Computed properties of Pb4HgS4Te (I4/m)

The starting structure is that of PbS (Fm-3m), with 1/5 of the S replaced by Te and 1/5 of the Pb replaced by Hg in one ordered arrangement.

r2SCAN: meta-GGA DFT (VASP), gave the structure
HSE06: hybrid DFT (VASP), at the r2SCAN geometry
PBEsol: plane-wave DFT (VASP), relaxed for itself

Computing times, on virtual CPUs of a shared Intel Xeon server
Method | k-points | One run
r2SCAN (VASP) | 6×6×6 | not given
r2SCAN (GPAW) | 6×6×6 | 17 min on 8 CPUs
PBEsol (VASP) | 6×6×6 | not given
mBEEF (VASP) | 6×6×6 | not given
revTPSS (VASP) | 6×6×6 | not given
HSE06 (VASP) | 6×6×6 | not given
One run is the wall time to compute the 10-atom cell from scratch, at fixed geometry with those k-points, plus any analysis of its bands, orbitals and charges, which differs between methods. HSE06 (VASP) takes its exact exchange from every second k-point along each axis.

A machine-learned potential finds that this structure, once disturbed, distorts and gains at least 15 meV per atom. The formation energy's elemental references include the S8 molecule. HSE06 tends to make a metal's bands too wide and its moments too large, so a GGA is often nearer to measurement. The density of states is a broadened average over interpolated bands, and can be 20% or more from the value at the Fermi level itself.

Property | Method and value
Formation energy (eV/atom) | r2SCAN gives −0.488, PBEsol gives −0.387
Volume per atom (Å³) | r2SCAN gives 27.23, PBEsol gives 26.18
Density of states at E_F (states/eV per atom) | r2SCAN gives 0.13, HSE06 gives 0.06, PBEsol gives 0.22

It has no band gap in r2SCAN, and the states at the Fermi level are mainly S p and Pb s. It has none in HSE06 either. The machine-learned potential MACE-MPA-0 disagrees on the volume per atom, giving 30.35 Å³.

At 0 K, the machine-learned potential MACE-MPA-0 finds no imaginary vibration in a supercell of 80 atoms.

The crystal is tetragonal (I4/m). Its primitive cell in POSCAR format:
Pb4HgS4Te
1.0
-4.7904 4.7904 2.9665
4.7904 -4.7904 2.9665
4.7904 4.7904 -2.9665
S Te Hg Pb
4 1 1 4
Direct
0.6052 0.2065 0.8116
0.2065 0.3948 0.6013
0.7935 0.6052 0.3987
0.3948 0.7935 0.1884
0 0 0
0.5 0.5 0
0.1135 0.6855 0.799
0.6855 0.8865 0.5721
0.3145 0.1135 0.4279
0.8865 0.3145 0.201